Computed properties of YSbO2S (P3m1)

This crystal was built from YBiO2S (P3m1) by replacing Bi by Sb.

The geometry is from HSE06 (VASP, 520 eV cutoff) under symmetry constraints. Single-point runs followed with RPA@r2SCAN (VASP). Values from r2SCAN (VASP) follow a separate relaxation.

Computing times, on virtual CPUs of a shared Intel Xeon server
Method | k-points | One run
HSE06 (VASP) | 5×5×3 | not given
r2SCAN (VASP) | 8×8×4 | not given
r2SCAN+rVV10 (VASP) | 8×8×4 | not given
TASK (GPAW) | 8×8×4 | 1.9 min on 2 CPUs
RS-DDH (VASP) | 4×4×2 | not given
RPA@r2SCAN (VASP) | n/a | not given
HSE06+BSE (VASP) | 10×10×5 | not given
One run is the wall time to compute the 5-atom cell from scratch, at fixed geometry with those k-points, plus any analysis of its bands, orbitals and charges, which differs between methods. One run of RS-DDH (VASP) leaves out the run for its permittivity. Semilocal runs correct the energies, forces and stresses of HSE06 (VASP) for a coarse k-mesh, and a single run's time leaves them out. The time of a method with +BSE in its name includes its semilocal bands and screening, but not the run whose gap it borrows. The RPA's time for a cell covers about twenty starts of its program, on the primitive cell and several k-meshes, which count as one run.

Spin-orbit coupling is left out of the properties listed below, though the crystal holds Sb. The formation energy's elemental references include the S8 molecule. The RPA's numerical error is about 5 meV per atom in a crystal with a clear gap and 15 in one without, or at times three times that, so it doesn't resolve smaller differences. The HSE06 k-mesh is coarse, which can put its gap about 0.05 eV off.

The crystal is trigonal (P3m1). Its primitive cell in fractional coordinates:
a, b, c = 3.817, 3.817, 6.617 Å; α, β, γ = 90°, 90°, 120°
O 0 0 0.3407
O 0.3333 0.6667 0.1037
S 0.6667 0.3333 0.7352
Y 0 0 0.993
Sb 0.3333 0.6667 0.4238

Y has 4 O at 2.30 to 2.32 and 3 S at 2.79 Å; Sb has 4 O at 2.12 to 2.27 Å.

At 0 K, PBEsol in the program VASP finds no imaginary vibration at the zone centre, though the machine-learned potential MACE-MPA-0+D3(BJ) finds it unstable, with imaginary vibration in a supercell of 40 atoms (down to 41i cm⁻¹).

Property | Method and value
Band gap (eV) | HSE06 gives 2.76, r2SCAN gives 2.24
Formation energy (eV/atom) | HSE06 gives −2.067, r2SCAN gives −2.202, RPA@r2SCAN gives −2.207
Volume per atom (Å³) | HSE06 gives 16.70, r2SCAN gives 16.86
Harmonic-mean electron mass (m_e) | r2SCAN gives 0.549
Harmonic-mean hole mass (m_e) | r2SCAN gives 0.55

In HSE06 the gap is indirect. Excitons were added by the Bethe-Salpeter equation (HSE06+BSE, in VASP), on r2SCAN bands moved rigidly to the gap of HSE06. In tests, such excitons' binding energies lay 10 to 90% above those of published calculations. The ions are held still. In a polar crystal their screening weakens the real binding, at times severalfold if it is well under 1 eV. The equation's k-mesh and limited bands can put its refractive index 5% off, or 10% near the absorption edge. HSE06's gap is often 1 to 3 eV too narrow in a wide-gap crystal, and about 1 eV in a thin film, which puts the excitons too low by as much, and an index up to 15% too high. In HSE06+BSE, the lowest direct exciton's binding energy is 0.25 eV, the lowest bright exciton's energy is 3.09 eV and the mean refractive index at 589 nm is 2.98. The binding energy counts from the smallest direct gap, and that exciton is bright.